Relaxed structures: Ti8Al2C3N3

The amount of Nb in Ti8Al2C3N3 was varied, by putting it in place of one Ti atom (site 4 of 8) in cells of 48 and 16 atoms. In each cell the atoms and the lattice relaxed.

Ti8Al2C3N3 (P3m1), relaxed in LDA (GPAW):
{"group": "P3m1", "cell": {"a": 2.992, "c": 23.104}, "sites": [["Al", "1a", 0, 0, 0.7501], ["Al", "1c", "2/3", "1/3", 0.2489], ["C", "1a", 0, 0, 0.3927], ["C", "1c", "2/3", "1/3", 0.606], ["C", "1c", "2/3", "1/3", 0.8949], ["N", "1a", 0, 0, 0.106], ["N", "1b", "1/3", "2/3", 0.0023], ["N", "1b", "1/3", "2/3", 0.4993], ["Ti", "1a", 0, 0, 0.5508], ["Ti", "1a", 0, 0, 0.9484], ["Ti", "1b", "1/3", "2/3", 0.1536], ["Ti", "1b", "1/3", "2/3", 0.3454], ["Ti", "1b", "1/3", "2/3", 0.6531], ["Ti", "1b", "1/3", "2/3", 0.8468], ["Ti", "1c", "2/3", "1/3", 0.054], ["Ti", "1c", "2/3", "1/3", 0.4478]]}

Nb substituting for Ti (site 4 of 8) in Ti8Al2C3N3 (P3m1), 4.17% Nb, relaxed in r2SCAN (our DFT code):
{"group": "P31m", "cell": {"a": 5.245, "c": 23.531}, "sites": [["Al", "3c", 0, 0.3333, 0.2499], ["Al", "3c", 0, 0.6608, 0.7502], ["C", "3c", 0, 0.3329, 0.6064], ["C", "3c", 0, 0.6666, 0.1055], ["C", "3c", 0, 0.6667, 0.3939], ["N", "1a", 0, 0, 0.5001], ["N", "1a", 0, 0, 0.9978], ["N", "2b", "1/3", "2/3", 0.5002], ["N", "2b", "1/3", "2/3", 0.9982], ["N", "3c", 0, 0.339, 0.896], ["Nb", "1a", 0, 0, 0.8438], ["Ti", "1a", 0, 0, 0.1534], ["Ti", "1a", 0, 0, 0.3464], ["Ti", "1a", 0, 0, 0.6542], ["Ti", "2b", "1/3", "2/3", 0.1535], ["Ti", "2b", "1/3", "2/3", 0.3464], ["Ti", "2b", "1/3", "2/3", 0.6541], ["Ti", "2b", "1/3", "2/3", 0.8462], ["Ti", "3c", 0, 0.3333, 0.4481], ["Ti", "3c", 0, 0.3335, 0.0529], ["Ti", "3c", 0, 0.6667, 0.5525], ["Ti", "3c", 0, 0.6669, 0.947]]}

Nb substituting for Ti (site 4 of 8) in Ti8Al2C3N3 (P3m1), 4.17% Nb, relaxed in PBEsol (our DFT code):
{"group": "P31m", "cell": {"a": 5.218, "c": 23.334}, "sites": [["Al", "3c", 0, 0.3333, 0.2501], ["Al", "3c", 0, 0.6613, 0.7499], ["C", "3c", 0, 0.3329, 0.6064], ["C", "3c", 0, 0.6666, 0.1055], ["C", "3c", 0, 0.6667, 0.394], ["N", "1a", 0, 0, 0.5002], ["N", "1a", 0, 0, 0.998], ["N", "2b", "1/3", "2/3", 0.5002], ["N", "2b", "1/3", "2/3", 0.9984], ["N", "3c", 0, 0.339, 0.8956], ["Nb", "1a", 0, 0, 0.8443], ["Ti", "1a", 0, 0, 0.1533], ["Ti", "1a", 0, 0, 0.3471], ["Ti", "1a", 0, 0, 0.6536], ["Ti", "2b", "1/3", "2/3", 0.1534], ["Ti", "2b", "1/3", "2/3", 0.3471], ["Ti", "2b", "1/3", "2/3", 0.6535], ["Ti", "2b", "1/3", "2/3", 0.8466], ["Ti", "3c", 0, 0.3333, 0.449], ["Ti", "3c", 0, 0.3334, 0.0525], ["Ti", "3c", 0, 0.6667, 0.5517], ["Ti", "3c", 0, 0.6669, 0.947]]}

Nb substituting for Ti (site 4 of 8) in Ti8Al2C3N3 (P3m1), 4.17% Nb, relaxed in HSE06 (our DFT code):
{"group": "P31m", "cell": {"a": 5.215, "c": 23.43}, "sites": [["Al", "3c", 0, 0.3332, 0.2497], ["Al", "3c", 0, 0.6618, 0.7503], ["C", "3c", 0, 0.3329, 0.6062], ["C", "3c", 0, 0.6667, 0.1054], ["C", "3c", 0, 0.6667, 0.3939], ["N", "1a", 0, 0, 0.5001], ["N", "1a", 0, 0, 0.9978], ["N", "2b", "1/3", "2/3", 0.5001], ["N", "2b", "1/3", "2/3", 0.9982], ["N", "3c", 0, 0.3399, 0.8964], ["Nb", "1a", 0, 0, 0.8443], ["Ti", "1a", 0, 0, 0.1532], ["Ti", "1a", 0, 0, 0.3463], ["Ti", "1a", 0, 0, 0.6541], ["Ti", "2b", "1/3", "2/3", 0.1533], ["Ti", "2b", "1/3", "2/3", 0.3463], ["Ti", "2b", "1/3", "2/3", 0.6542], ["Ti", "2b", "1/3", "2/3", 0.8463], ["Ti", "3c", 0, 0.3332, 0.4477], ["Ti", "3c", 0, 0.3336, 0.053], ["Ti", "3c", 0, 0.6667, 0.5529], ["Ti", "3c", 0, 0.6668, 0.9469]]}

Nb substituting for Ti (site 4 of 8) in Ti8Al2C3N3 (P3m1), 4.17% Nb, relaxed in HISS (our DFT code):
{"group": "P31m", "cell": {"a": 5.193, "c": 23.384}, "sites": [["Al", "3c", 0, 0.3333, 0.2497], ["Al", "3c", 0, 0.6616, 0.7503], ["C", "3c", 0, 0.3328, 0.606], ["C", "3c", 0, 0.6667, 0.394], ["C", "3c", 0, 0.6667, 0.1054], ["N", "1a", 0, 0, 0.5], ["N", "1a", 0, 0, 0.9978], ["N", "2b", "1/3", "2/3", 0.5], ["N", "2b", "1/3", "2/3", 0.9982], ["N", "3c", 0, 0.3401, 0.8969], ["Nb", "1a", 0, 0, 0.8441], ["Ti", "1a", 0, 0, 0.1533], ["Ti", "1a", 0, 0, 0.3461], ["Ti", "1a", 0, 0, 0.6541], ["Ti", "2b", "1/3", "2/3", 0.1534], ["Ti", "2b", "1/3", "2/3", 0.3461], ["Ti", "2b", "1/3", "2/3", 0.6543], ["Ti", "2b", "1/3", "2/3", 0.8461], ["Ti", "3c", 0, 0.3332, 0.4474], ["Ti", "3c", 0, 0.3336, 0.0533], ["Ti", "3c", 0, 0.6666, 0.5531], ["Ti", "3c", 0, 0.6668, 0.9468]]}

Nb substituting for Ti (site 4 of 8) in Ti8Al2C3N3 (P3m1), 12.5% Nb, relaxed in r2SCAN (our DFT code):
16
Lattice="3.0294 0 0 -1.5147 2.6235 0 0 0 23.656" pbc="T T T"
N 0 1.749 0.011
Ti 1.515 0.875 1.183
N 0 0 2.378
Nb 0 1.749 3.692
Al 1.515 0.875 5.963
Ti 0 1.749 8.219
C 0 0 9.351
Ti 1.515 0.875 10.607
N 0 1.749 11.848
Ti 0 0 13.082
C 1.515 0.875 14.348
Ti 0 1.749 15.473
Al 0 0 17.74
Ti 0 1.749 20.015
C 1.515 0.875 21.134
Ti 0 0 22.376

Nb substituting for Ti (site 4 of 8) in Ti8Al2C3N3 (P3m1), 12.5% Nb, relaxed in PBEsol (our DFT code):
16
Lattice="3.015 0 0 -1.5075 2.611 0 0 0 23.4503" pbc="T T T"
N 0 1.741 0.008
Ti 1.507 0.87 1.175
N 0 0 2.37
Nb 0 1.741 3.649
Al 1.507 0.87 5.917
Ti 0 1.741 8.161
C 0 0 9.269
Ti 1.507 0.87 10.535
N 0 1.741 11.743
Ti 0 0 12.946
C 1.507 0.87 14.22
Ti 0 1.741 15.322
Al 0 0 17.58
Ti 0 1.741 19.843
C 1.507 0.87 20.949
Ti 0 0 22.19

Nb substituting for Ti (site 4 of 8) in Ti8Al2C3N3 (P3m1), 12.5% Nb, relaxed in LDA (GPAW):
16
Lattice="2.9961 0 0 -1.498 2.5947 0 0 0 23.2585" pbc="T T T"
N 0 1.73 0.01
Ti 1.498 0.865 1.171
N 0 0 2.365
Nb 0 1.73 3.617
Al 1.498 0.865 5.866
Ti 0 1.73 8.086
C 0 0 9.185
Ti 1.498 0.865 10.449
N 0 1.73 11.645
Ti 0 0 12.837
C 1.498 0.865 14.108
Ti 0 1.73 15.201
Al 0 0 17.437
Ti 0 1.73 19.676
C 1.498 0.865 20.776
Ti 0 0 22.012

Nb substituting for Ti (site 4 of 8) in Ti8Al2C3N3 (P3m1), 12.5% Nb, relaxed in HSE06 (our DFT code):
16
Lattice="3.0131 0 0 -1.5066 2.6094 0 0 0 23.5556" pbc="T T T"
N 0 1.74 0.018
Ti 1.507 0.87 1.186
N 0 0 2.358
Nb 0 1.74 3.664
Al 1.507 0.87 5.929
Ti 0 1.74 8.179
C 0 0 9.313
Ti 1.507 0.87 10.55
N 0 1.74 11.797
Ti 0 0 13.036
C 1.507 0.87 14.285
Ti 0 1.74 15.409
Al 0 0 17.67
Ti 0 1.74 19.94
C 1.507 0.87 21.051
Ti 0 0 22.282

Nb substituting for Ti (site 4 of 8) in Ti8Al2C3N3 (P3m1), 12.5% Nb, relaxed in HISS (our DFT code):
16
Lattice="3.0011 0 0 -1.5006 2.5991 0 0 0 23.4984" pbc="T T T"
N 0 1.733 0.016
Ti 1.501 0.866 1.18
N 0 0 2.339
Nb 0 1.733 3.66
Al 1.501 0.866 5.917
Ti 0 1.733 8.162
C 0 0 9.296
Ti 1.501 0.866 10.523
N 0 1.733 11.772
Ti 0 0 13.011
C 1.501 0.866 14.25
Ti 0 1.733 15.375
Al 0 0 17.627
Ti 0 1.733 19.89
C 1.501 0.866 20.998
Ti 0 0 22.222
